Crystal record: YGaAlN3 (Cc)

The starting structure is that of YAl2N3 (Cmc2_1), with 1/2 of the Al replaced by Ga in one ordered arrangement.

The geometry is from PBEsol (VASP, 520 eV cutoff) under symmetry constraints. Values from the machine-learned potential PET-OMat-S+D3(BJ) follow a separate relaxation.

The crystal is monoclinic (Cc). Its primitive cell in POSCAR format:
YGaAlN3
1.0
5.0911 -2.9042 -0.0016
5.0911 2.9042 -0.0016
-0.0016 0 5.1627
N Al Ga Y
6 2 2 2
Direct
0.663 0.953 0.1364
0.0545 0.3232 0.1479
0.3232 0.0545 0.6479
0.953 0.663 0.6364
0.3029 0.7047 0.0739
0.7047 0.3029 0.5739
0.0091 0.3384 0.5103
0.3384 0.0091 0.0103
0.6571 0.9932 0.5109
0.9932 0.6571 0.0109
0.3099 0.691 0.5327
0.691 0.3099 0.0327

Y has 4 N at 2.24 to 2.37 Å; Al has 4 N at 1.87 to 1.93 Å; Ga has 4 N at 1.94 to 2.00 Å.

Property | PBEsol | PET-OMat-S+D3(BJ)
Formation energy (eV/atom) | −1.232 | −1.260
Mean static permittivity | 13.2 | n/a
Bulk modulus (GPa) | 166 | 161
Mean electronic permittivity | 5.87 | n/a
Shear modulus (GPa) | 66 | 69

At 0 K, PBEsol finds no imaginary vibration at the zone centre.

Computing times, on virtual CPUs of a shared server
Method | k-points | One run
PBEsol (VASP) | 5×5×5 | 4.4 min on 1 CPU
r2SCAN (VASP) | 5×5×5 | 3.4 min on 4 CPUs
PET-OMat-S+D3(BJ) | n/a | under 1 s on 1 CPU
One run is the wall time to compute the 12-atom cell from scratch, at fixed geometry with those k-points, plus any analysis of its bands, orbitals and charges, which differs between methods.